Relaxed structures: La3Al3N2O6

A uniaxial stress strained La3Al3N2O6 along [001]. Positive strain is tensile. Indices refer to the conventional cell of the ordered crystal (Cm). The atoms and the rest of the lattice relaxed, so that the only stress is the imposed one.

La3Al3N2O6 (Cm), -2.4% uniaxial strain along [001], relaxed in PBEsol (VASP):
{"group": "Cm", "cell": {"a": 12.111, "b": 5.874, "c": 6.985, "beta": 123.72}, "sites": [["Al", "2a", 0.1313, 0, 0.8968], ["Al", "4b", 0.2018, 0.2736, 0.4874], ["La", "2a", 0.317, 0.5, 0.1051], ["La", "2a", 0.4601, 0, 0.5049], ["La", "2a", 0.4761, 0, 0.009], ["N", "2a", 0.2351, 0.5, 0.329], ["N", "2a", 0.2879, 0, 0.5943], ["O", "2a", 0.2223, 0.5, 0.6951], ["O", "2a", 0.2994, 0, 0.0852], ["O", "4b", 0.0227, 0.2392, 0.3134], ["O", "4b", 0.0609, 0.2605, 0.8394]]}

La3Al3N2O6 (Cm), -1.2% uniaxial strain along [001], relaxed in PBEsol (VASP):
{"group": "Cm", "cell": {"a": 12.133, "b": 5.859, "c": 7.071, "beta": 124.3}, "sites": [["Al", "2a", 0.1303, 0, 0.8978], ["Al", "4b", 0.2022, 0.2738, 0.4874], ["La", "2a", 0.3151, 0.5, 0.1043], ["La", "2a", 0.4604, 0, 0.5047], ["La", "2a", 0.4754, 0, 0.0086], ["N", "2a", 0.2356, 0.5, 0.3302], ["N", "2a", 0.2892, 0, 0.5937], ["O", "2a", 0.2233, 0.5, 0.6947], ["O", "2a", 0.2993, 0, 0.0845], ["O", "4b", 0.0223, 0.2396, 0.3129], ["O", "4b", 0.0613, 0.2626, 0.8405]]}

La3Al3N2O6 (Cm), +1.2% uniaxial strain along [001], relaxed in PBEsol (VASP):
{"group": "Cm", "cell": {"a": 12.169, "b": 5.832, "c": 7.243, "beta": 125.34}, "sites": [["Al", "2a", 0.1285, 0, 0.8993], ["Al", "4b", 0.2029, 0.2742, 0.4873], ["La", "2a", 0.3123, 0.5, 0.1035], ["La", "2a", 0.461, 0, 0.5047], ["La", "2a", 0.4741, 0, 0.008], ["N", "2a", 0.2366, 0.5, 0.3323], ["N", "2a", 0.2915, 0, 0.5934], ["O", "2a", 0.2248, 0.5, 0.6933], ["O", "2a", 0.2991, 0, 0.0839], ["O", "4b", 0.0213, 0.2404, 0.3115], ["O", "4b", 0.0619, 0.266, 0.842]]}

La3Al3N2O6 (Cm), +2.4% uniaxial strain along [001], relaxed in PBEsol (VASP):
{"group": "Cm", "cell": {"a": 12.186, "b": 5.82, "c": 7.328, "beta": 125.8}, "sites": [["Al", "2a", 0.1277, 0, 0.8998], ["Al", "4b", 0.2031, 0.2743, 0.4873], ["La", "2a", 0.3113, 0.5, 0.1037], ["La", "2a", 0.4613, 0, 0.5048], ["La", "2a", 0.4736, 0, 0.0077], ["N", "2a", 0.237, 0.5, 0.3331], ["N", "2a", 0.2926, 0, 0.5935], ["O", "2a", 0.2253, 0.5, 0.6923], ["O", "2a", 0.2991, 0, 0.0839], ["O", "4b", 0.0208, 0.2407, 0.3108], ["O", "4b", 0.062, 0.2675, 0.8425]]}

La3Al3N2O6 (Cm), +2.4% uniaxial strain along [001], other dimensions held, relaxed in PBEsol (VASP):
{"group": "Cm", "cell": {"a": 12.248, "b": 5.845, "c": 7.328, "beta": 125.48}, "sites": [["Al", "2a", 0.1292, 0, 0.9026], ["Al", "4b", 0.2023, 0.2739, 0.486], ["La", "2a", 0.311, 0.5, 0.1039], ["La", "2a", 0.4625, 0, 0.5062], ["La", "2a", 0.4741, 0, 0.0081], ["N", "2a", 0.2355, 0.5, 0.331], ["N", "2a", 0.2919, 0, 0.5921], ["O", "2a", 0.2238, 0.5, 0.6903], ["O", "2a", 0.2994, 0, 0.085], ["O", "4b", 0.0209, 0.2414, 0.3106], ["O", "4b", 0.063, 0.2665, 0.8437]]}
